Tetragonal Cr3PbP from first principles

Cr3PbP was modelled from Cr3GeP (P-421m; itself made from Cr3GeN by substitution) by replacing Ge by Sn, then replacing Sn by Pb.

Method
PBEsol: plane-wave DFT (VASP), gave the structure
PET-OMat-S: machine-learned potential, relaxed for itself

Computing times, on virtual CPUs of a shared Intel Xeon server
Method | k-points | One run
PBEsol (VASP) | 6×6×6 | 2.3 min on 6 CPUs
r2SCAN+rVV10 (VASP) | 6×6×6 | 17 min on 4 CPUs
PET-OMat-S | n/a | under 1 s on 1 CPU
One run is the wall time to compute the 10-atom cell from scratch, at fixed geometry with those k-points, plus any analysis of its bands, orbitals and charges, which differs between methods.

A machine-learned potential finds that this structure, once disturbed, distorts and gains at least 42 meV per atom. The formation energy's elemental references include orthorhombic P. The spins were started parallel, and another order may lie lower.

Structure
The crystal is tetragonal (P-421m). Its primitive cell in POSCAR format:
Cr3PbP
1.0
5.5837 0 0
0 5.5837 0
0 0 4.8813
P Cr Pb
2 6 2
Direct
0 0 0
0.5 0.5 0
0.1503 0.6503 0.856
0.8497 0.3497 0.856
0.5 0.5 0.5
0.3497 0.1503 0.144
0.6503 0.8497 0.144
0 0 0.5
0 0.5 0.3689
0.5 0 0.6311

Properties
Formation energy (eV/atom): PET-OMat-S gives 0.338
Volume per atom (Å³): PET-OMat-S gives 16.11

Stability
At 0 K, PET-OMat-S finds it unstable, with imaginary vibration at the zone centre (down to 86i cm⁻¹). In PBEsol it is unstable against its elements.